Relaxed structures: Cs4CdSc2Cl12

Shear strain was applied to Cs4CdSc2Cl12 between [11-20] and [1-100]. The strain is the decrease of the right angle between them, in hundredths of a radian. Only the atoms relaxed in the strained cells.

Cs4CdSc2Cl12 (R-3m), relaxed in HSE06 (VASP):
{"group": "R-3m", "cell": {"a": 7.409, "c": 36.953}, "sites": [["Cd", "3a", 0, 0, 0], ["Cl", "18h", 0.0097, 0.5049, 0.3736], ["Cl", "18h", 0.0185, 0.5092, 0.8811], ["Cs", "6c", 0, 0, 0.1298], ["Cs", "6c", 0, 0, 0.3777], ["Sc", "6c", 0, 0, 0.2495]]}

Cs4CdSc2Cl12 (R-3m), +1.12% shear strain between [11-20] and [1-100], relaxed in HSE06 (VASP):
{"group": "P-1", "cell": {"a": 7.372, "b": 7.408, "c": 13.035, "alpha": 73.6, "beta": 73.63, "gamma": 60.48}, "sites": [["Cd", "1a", 0, 0, 0], ["Cl", "2i", 0.1004, 0.6296, 0.6432], ["Cl", "2i", 0.1311, 0.1318, 0.1203], ["Cl", "2i", 0.1316, 0.6165, 0.1212], ["Cl", "2i", 0.3704, 0.9012, 0.3566], ["Cl", "2i", 0.3732, 0.3718, 0.357], ["Cl", "2i", 0.3832, 0.8679, 0.8792], ["Cs", "2i", 0.1297, 0.131, 0.6106], ["Cs", "2i", 0.3777, 0.377, 0.8666], ["Sc", "2i", 0.2495, 0.2501, 0.2515]]}

Cs4CdSc2Cl12 (R-3m), +1.12% shear strain between [11-20] and [1-100], relaxed in PBEsol (VASP):
{"group": "P-1", "cell": {"a": 7.23, "b": 7.265, "c": 12.712, "alpha": 73.51, "beta": 73.53, "gamma": 60.48}, "sites": [["Cd", "1a", 0, 0, 0], ["Cl", "2i", 0.1083, 0.6285, 0.6371], ["Cl", "2i", 0.1303, 0.1314, 0.1224], ["Cl", "2i", 0.1308, 0.6162, 0.1231], ["Cl", "2i", 0.3713, 0.8936, 0.3627], ["Cl", "2i", 0.3741, 0.373, 0.363], ["Cl", "2i", 0.384, 0.8683, 0.8774], ["Cs", "2i", 0.1287, 0.1296, 0.6141], ["Cs", "2i", 0.3776, 0.3767, 0.8672], ["Sc", "2i", 0.2477, 0.2485, 0.2569]]}

Cs4CdSc2Cl12 (R-3m), +1.12% shear strain between [11-20] and [1-100], relaxed in r2SCAN (VASP):
{"group": "P-1", "cell": {"a": 7.313, "b": 7.349, "c": 12.856, "alpha": 73.5, "beta": 73.53, "gamma": 60.48}, "sites": [["Cd", "1a", 0, 0, 0], ["Cl", "2i", 0.1065, 0.629, 0.638], ["Cl", "2i", 0.1302, 0.1312, 0.1222], ["Cl", "2i", 0.1306, 0.6167, 0.123], ["Cl", "2i", 0.3709, 0.8953, 0.3618], ["Cl", "2i", 0.3736, 0.3725, 0.3622], ["Cl", "2i", 0.3835, 0.8685, 0.8774], ["Cs", "2i", 0.1285, 0.1296, 0.6145], ["Cs", "2i", 0.3775, 0.3766, 0.8675], ["Sc", "2i", 0.2479, 0.2487, 0.2563]]}

Cs4CdSc2Cl12 (R-3m), +2.25% shear strain between [11-20] and [1-100], relaxed in HSE06 (VASP):
{"group": "P-1", "cell": {"a": 7.336, "b": 7.409, "c": 13.028, "alpha": 73.7, "beta": 73.76, "gamma": 60.97}, "sites": [["Cd", "1a", 0, 0, 0], ["Cl", "2i", 0.1004, 0.6314, 0.6431], ["Cl", "2i", 0.131, 0.1326, 0.1197], ["Cl", "2i", 0.1318, 0.6164, 0.1219], ["Cl", "2i", 0.3691, 0.9026, 0.3563], ["Cl", "2i", 0.3745, 0.3715, 0.3574], ["Cl", "2i", 0.3832, 0.8669, 0.8791], ["Cs", "2i", 0.1298, 0.1324, 0.6104], ["Cs", "2i", 0.3778, 0.3765, 0.8664], ["Sc", "2i", 0.2496, 0.2506, 0.2515]]}

Cs4CdSc2Cl12 (R-3m), +2.25% shear strain between [11-20] and [1-100], relaxed in PBEsol (VASP):
{"group": "P-1", "cell": {"a": 7.194, "b": 7.265, "c": 12.705, "alpha": 73.61, "beta": 73.67, "gamma": 60.97}, "sites": [["Cd", "1a", 0, 0, 0], ["Cl", "2i", 0.1083, 0.6298, 0.6371], ["Cl", "2i", 0.1302, 0.1325, 0.1218], ["Cl", "2i", 0.1309, 0.6166, 0.1236], ["Cl", "2i", 0.37, 0.8954, 0.3624], ["Cl", "2i", 0.3754, 0.3733, 0.3633], ["Cl", "2i", 0.384, 0.867, 0.8774], ["Cs", "2i", 0.1287, 0.1306, 0.6141], ["Cs", "2i", 0.3777, 0.3758, 0.8671], ["Sc", "2i", 0.2477, 0.2494, 0.2569]]}

Cs4CdSc2Cl12 (R-3m), +2.25% shear strain between [11-20] and [1-100], relaxed in r2SCAN (VASP):
{"group": "P-1", "cell": {"a": 7.277, "b": 7.349, "c": 12.849, "alpha": 73.6, "beta": 73.66, "gamma": 60.97}, "sites": [["Cd", "1a", 0, 0, 0], ["Cl", "2i", 0.1063, 0.6304, 0.638], ["Cl", "2i", 0.1301, 0.132, 0.1217], ["Cl", "2i", 0.1309, 0.6169, 0.1234], ["Cl", "2i", 0.3697, 0.897, 0.3615], ["Cl", "2i", 0.375, 0.3727, 0.3624], ["Cl", "2i", 0.3833, 0.8675, 0.8774], ["Cs", "2i", 0.1285, 0.1307, 0.6145], ["Cs", "2i", 0.3774, 0.3758, 0.8676], ["Sc", "2i", 0.2481, 0.2494, 0.2563]]}

Cs4CdSc2Cl12 (R-3m), +3.38% shear strain between [11-20] and [1-100], relaxed in HSE06 (VASP):
{"group": "P-1", "cell": {"a": 7.3, "b": 7.409, "c": 13.022, "alpha": 73.8, "beta": 73.89, "gamma": 61.46}, "sites": [["Cd", "1a", 0, 0, 0], ["Cl", "2i", 0.1003, 0.633, 0.6432], ["Cl", "2i", 0.1309, 0.1335, 0.1191], ["Cl", "2i", 0.132, 0.6165, 0.1225], ["Cl", "2i", 0.3678, 0.904, 0.356], ["Cl", "2i", 0.3759, 0.3715, 0.3577], ["Cl", "2i", 0.3832, 0.8658, 0.8792], ["Cs", "2i", 0.1298, 0.1336, 0.6108], ["Cs", "2i", 0.3777, 0.3756, 0.8665], ["Sc", "2i", 0.2496, 0.2512, 0.2515]]}

Cs4CdSc2Cl12 (R-3m), +3.38% shear strain between [11-20] and [1-100], relaxed in PBEsol (VASP):
{"group": "P-1", "cell": {"a": 7.159, "b": 7.266, "c": 12.699, "alpha": 73.71, "beta": 73.8, "gamma": 61.46}, "sites": [["Cd", "1a", 0, 0, 0], ["Cl", "2i", 0.1082, 0.631, 0.6371], ["Cl", "2i", 0.1301, 0.1334, 0.1214], ["Cl", "2i", 0.1311, 0.6169, 0.1241], ["Cl", "2i", 0.3685, 0.8973, 0.3623], ["Cl", "2i", 0.3768, 0.3737, 0.3636], ["Cl", "2i", 0.3839, 0.866, 0.8773], ["Cs", "2i", 0.1288, 0.1316, 0.614], ["Cs", "2i", 0.3777, 0.3748, 0.867], ["Sc", "2i", 0.2478, 0.2503, 0.2569]]}

Cs4CdSc2Cl12 (R-3m), +3.38% shear strain between [11-20] and [1-100], relaxed in r2SCAN (VASP):
{"group": "P-1", "cell": {"a": 7.241, "b": 7.35, "c": 12.842, "alpha": 73.71, "beta": 73.79, "gamma": 61.46}, "sites": [["Cd", "1a", 0, 0, 0], ["Cl", "2i", 0.1062, 0.6315, 0.638], ["Cl", "2i", 0.13, 0.1327, 0.1214], ["Cl", "2i", 0.1313, 0.6169, 0.1238], ["Cl", "2i", 0.3682, 0.8988, 0.3614], ["Cl", "2i", 0.3764, 0.373, 0.3627], ["Cl", "2i", 0.3832, 0.8666, 0.8773], ["Cs", "2i", 0.1286, 0.1317, 0.6145], ["Cs", "2i", 0.3774, 0.3749, 0.8675], ["Sc", "2i", 0.2481, 0.2501, 0.2564]]}
